Tetragonal TiAl2Si from first principles

This crystal was modelled from ZrAl2Si (I4/mmm) by replacing Zr by Ti.

How was it computed?
The geometry is from PBEsol (our DFT code, 420 eV cutoff) under symmetry constraints. Values from the hybrid HSE06 (our DFT code) follow a separate relaxation.

Computing times, on virtual CPUs of a shared Intel Xeon server
Method | k-points | One run
PBEsol (our DFT code) | 9×9×9 | 27 s on 1 CPU
r2SCAN (our DFT code) | 9×9×9 | 38 s on 1 CPU
TM (VASP) | 9×9×9 | not given
HSE06 (our DFT code) | 7×7×7 | 39 s on 2 CPUs
HISS+SOC (our DFT code) | 7×7×7 | 3.4 min on 4 CPUs
RPA@r2SCAN (VASP) | n/a | not given
PBEsol+DMFT (w2dynamics) | 14×14×14 | not given
One run is the wall time to compute the 4-atom cell from scratch, at fixed geometry with those k-points, plus any analysis of its bands, orbitals and charges, which differs between methods. The RPA's time for a cell covers about twenty starts of its program, on the primitive cell and several k-meshes, which count as one run. DMFT's k-points and times are for primitive cells, which can have fewer atoms, and one run covers its bands and all the iterations of its loop.

The plasma energy is the unscreened one, from the bands' slopes on the Fermi surface, which was sampled on a fine grid of its own, and not on the k-mesh. It is not the plasmon's energy, which is shifted by transitions between bands. Among metals that have been measured, Drude fits to optical data mostly come within 10% of such values for simple and noble metals. They are up to about 40% lower for transition metals and their compounds, and lower still for strongly correlated ones. The mean over directions is a root mean square. The resistivity is only the part that phonons cause in a perfect, ordered crystal, by the Boltzmann equation with harmonic phonons and no thermal expansion. In tests, half of 74 compounds measured 1.1 to 2 times r2SCAN's value, or 1.2 to 2.1 times PBEsol's, in part from their defects. A quarter measured more, carbides often several times as much, and a few about a third less than was computed. The mean over directions is the inverse of the mean conductivity, and is near a polycrystal's value. HSE06 tends to make a metal's bands too wide and its moments too large, so a GGA is often nearer to measurement.

Where are the atoms?
data_TiAl2Si
_symmetry_space_group_name_H-M 'I4/mmm'
_symmetry_Int_Tables_number 139
_cell_length_a 3.711
_cell_length_b 3.711
_cell_length_c 8.551
_cell_angle_alpha 90
_cell_angle_beta 90
_cell_angle_gamma 90
loop_
_atom_site_label
_atom_site_fract_x
_atom_site_fract_y
_atom_site_fract_z
Al1 0 0.5 0.25
Si1 0 0 0.5
Ti1 0 0 0

What does the calculation predict?
Method | Formation energy (eV/atom) | Volume per atom (Å³) | Resistivity from phonons at 300 K (mean over directions), in μΩ cm | Drude plasma energy (mean over directions), in eV
PBEsol | −0.446 | 14.72 | 30.1 | 3.70
HSE06 | −0.429 | 14.78 | n/a | n/a

It has no band gap in PBEsol, and the states at the Fermi level are mainly Ti d. It has none in HSE06 or HISS+SOC either. Dynamical mean-field theory (PBEsol+DMFT in w2dynamics; U = 3.7 eV and J = 0.57 eV on Ti d) describes the paramagnet at 600 K. Such results depend on U and J. The paramagnet is a Fermi liquid. It has a mass enhancement of 1.1 and no large unscreened d moment.

What is known of its stability?
At 0 K, PBEsol finds no imaginary vibration in a supercell of 256 atoms. The RPA's numerical error is about 5 meV per atom in a crystal with a clear gap and 15 in one without, or at times three times that, so it doesn't resolve smaller differences. In RPA@r2SCAN (VASP), at the PBEsol geometry and so with some strain energy, this crystal's formation energy from the elements is −0.360 eV/atom.